Computed properties of HfAlN (Pmn21)

This crystal was derived from HfTiN (Pmn21; itself made from Ti2N by substitution) by replacing Ti by Al.

Structure relaxed by PBEsol in the program VASP. Relaxed separately: the machine-learned potential PET-OMAD-S.

Computing times, on virtual CPUs of a shared server
Method | k-points | One run
PBEsol (VASP) | 12×7×7 | 2 min on 1 CPU
r2SCAN (VASP) | 12×7×7 | 6.9 min on 1 CPU
PET-OMAD-S | n/a | under 1 s on 1 CPU
One run is the wall time to compute the 6-atom cell from scratch, at fixed geometry with those k-points, plus any analysis of its bands, orbitals and charges, which differs between methods.

The density of states is a broadened average over interpolated bands, and can be 20% or more from the value at the Fermi level itself.

data_HfAlN
_symmetry_space_group_name_H-M 'Pmn21'
_symmetry_Int_Tables_number 31
_cell_length_a 3.056
_cell_length_b 5.132
_cell_length_c 4.963
_cell_angle_alpha 90
_cell_angle_beta 90
_cell_angle_gamma 90
loop_
_atom_site_label
_atom_site_fract_x
_atom_site_fract_y
_atom_site_fract_z
N1 0 0.8308 0.9987
Al1 0 0.1242 0.7535
Hf1 0 0.4191 0.2479

At 0 K, PET-OMAD-S finds it unstable against strain.

Property | Method and value
Formation energy (eV/atom) | PBEsol gives −0.853, PET-OMAD-S gives −0.809
Volume per atom (Å³) | PBEsol gives 12.97, PET-OMAD-S gives 13.12
Density of states at E_F (states/eV per atom) | PBEsol gives 0.32

It has no band gap in PBEsol, and the states at the Fermi level are mainly Hf d.